Relaxed structures: CoNi3Al3

Films of CoNi3Al3 were cut with (010) or (110) faces. Each has the bulk's composition, and bare surfaces. Indices refer to the conventional cell of the ordered crystal (Imm2). The in-plane lattice was held at the bulk's, and all atoms relaxed.

CoNi3Al3 (Imm2), spin-polarized, relaxed in PBEsol:
{"group": "Imm2", "cell": {"a": 2.647, "b": 3.494, "c": 17.841}, "sites": [["Al", "2a", 0, 0, 0.1329], ["Al", "2a", 0, 0, 0.4286], ["Al", "2a", 0, 0, 0.725], ["Co", "2a", 0, 0, 0.9975], ["Ni", "2a", 0, 0, 0.2813], ["Ni", "2a", 0, 0, 0.5747], ["Ni", "2a", 0, 0, 0.86]]}

The (010) surface of CoNi3Al3 (Imm2), 8.8 Å film, spin-polarized, relaxed in r2SCAN:
35
Lattice="18.1178 0 0 0 2.6873 0 0 0 20.0008" pbc="T T F"
Al 6.537 1.344 6.397
Al 14.127 1.344 6.405
Ni 4.017 1.344 6.633
Co 9.105 1.344 6.644
Ni 16.647 1.344 6.667
Al 1.448 1.344 6.801
Ni 11.556 1.344 6.781
Ni 7.661 0 8.199
Ni 13.073 0 8.181
Co 18.077 0 8.199
Al 5.057 0 8.254
Al 15.616 0 8.318
Ni 2.616 0 8.437
Al 10.368 0 8.378
Al 1.235 1.344 10
Ni 4.087 1.344 10
Al 6.646 1.344 10
Co 9.031 1.344 10
Ni 11.629 1.344 10
Al 13.984 1.344 10
Ni 16.753 1.344 10
Ni 2.616 0 11.563
Al 10.368 0 11.622
Al 5.057 0 11.747
Al 15.616 0 11.683
Ni 7.661 0 11.801
Ni 13.073 0 11.82
Co 18.077 0 11.802
Al 1.448 1.344 13.2
Ni 11.556 1.344 13.22
Ni 16.647 1.344 13.334
Ni 4.017 1.344 13.368
Co 9.105 1.344 13.357
Al 6.537 1.344 13.604
Al 14.127 1.344 13.595

The (010) surface of CoNi3Al3 (Imm2), 8.8 Å film, spin-polarized, relaxed in PBEsol:
35
Lattice="17.841 0 0 0 2.6472 0 0 0 20.0008" pbc="T T F"
Al 6.461 1.324 6.301
Al 13.894 1.324 6.334
Ni 3.934 1.324 6.582
Ni 16.385 1.324 6.611
Co 8.974 1.324 6.729
Al 1.426 1.324 6.782
Ni 11.368 1.324 6.757
Co 17.816 0 8.127
Al 4.98 0 8.217
Ni 7.515 0 8.16
Ni 12.895 0 8.167
Al 15.406 0 8.286
Al 10.197 0 8.427
Ni 2.563 0 8.466
Al 1.128 1.324 10
Ni 4.042 1.324 10
Al 6.564 1.324 10
Co 8.894 1.324 10
Ni 11.501 1.324 10
Al 13.816 1.324 10
Ni 16.49 1.324 10
Ni 2.563 0 11.534
Al 10.197 0 11.574
Al 15.406 0 11.715
Al 4.98 0 11.784
Ni 7.515 0 11.841
Ni 12.895 0 11.834
Co 17.816 0 11.874
Al 1.426 1.324 13.219
Ni 11.368 1.324 13.244
Co 8.974 1.324 13.272
Ni 3.934 1.324 13.419
Ni 16.385 1.324 13.39
Al 6.461 1.324 13.7
Al 13.894 1.324 13.666

The (110) surface of CoNi3Al3 (Imm2), 10.5 Å film, spin-polarized, relaxed in r2SCAN:
35
Lattice="4.3695 0 0 -2.1847 9.0589 0 0 0 21.438" pbc="T T F"
Al 2.882 2.466 6.269
Al 0.677 4.075 6.255
Al -1.544 7.686 6.419
Ni 0.679 1.346 6.566
Ni 2.836 5.098 6.56
Ni 0.629 6.544 6.656
Co 0.649 9.034 6.701
Al 1.263 2.48 8.547
Ni 3.427 1.408 8.602
Al -0.915 4.058 8.562
Ni 1.246 5.043 8.564
Ni -0.941 6.507 8.633
Co -0.922 9.049 8.617
Al 1.287 7.663 8.668
Ni 1.793 1.404 10.719
Al -0.391 2.468 10.719
Al 1.793 4.071 10.719
Ni -0.391 5.073 10.719
Ni 1.793 6.482 10.719
Al -0.391 7.713 10.719
Co 1.793 9.056 10.719
Ni 0.16 1.408 12.836
Ni 0.158 6.507 12.805
Al 2.3 7.663 12.77
Co 0.14 9.049 12.821
Al 2.324 2.48 12.891
Al 0.132 4.058 12.876
Ni 2.341 5.043 12.874
Co -1.432 9.034 14.737
Ni -1.411 6.544 14.782
Ni 2.908 1.346 14.872
Ni 0.751 5.098 14.878
Al 0.762 7.686 15.019
Al 0.705 2.466 15.169
Al 2.91 4.075 15.182

The (110) surface of CoNi3Al3 (Imm2), 10.5 Å film, spin-polarized, relaxed in PBEsol:
35
Lattice="4.3836 0 0 -2.1918 8.9205 0 0 0 21.438" pbc="T T F"
Al 2.75 2.386 6.233
Al 0.563 4.011 6.238
Al -1.667 7.62 6.431
Ni 0.51 1.29 6.58
Ni 2.73 5.027 6.56
Ni 0.527 6.444 6.687
Co 0.456 8.889 6.765
Al 1.218 2.406 8.54
Al -0.973 3.986 8.548
Ni 3.386 1.387 8.616
Ni 1.19 4.973 8.582
Ni -1.006 6.413 8.64
Co -1.009 8.9 8.645
Al 1.233 7.628 8.687
Ni 1.799 1.364 10.719
Al -0.393 2.401 10.719
Al 1.799 3.999 10.719
Ni -0.393 4.992 10.719
Ni 1.799 6.39 10.719
Al -0.393 7.639 10.719
Co 1.799 8.911 10.719
Ni 0.213 1.387 12.822
Ni 0.221 6.413 12.798
Al 2.365 7.628 12.751
Co 0.224 8.9 12.793
Al 2.38 2.406 12.898
Al 0.188 3.986 12.89
Ni 2.408 4.973 12.856
Co -1.241 8.889 14.673
Ni -1.312 6.444 14.751
Ni 3.088 1.29 14.858
Ni 0.869 5.027 14.878
Al 0.882 7.62 15.007
Al 0.849 2.386 15.205
Al 3.035 4.011 15.2
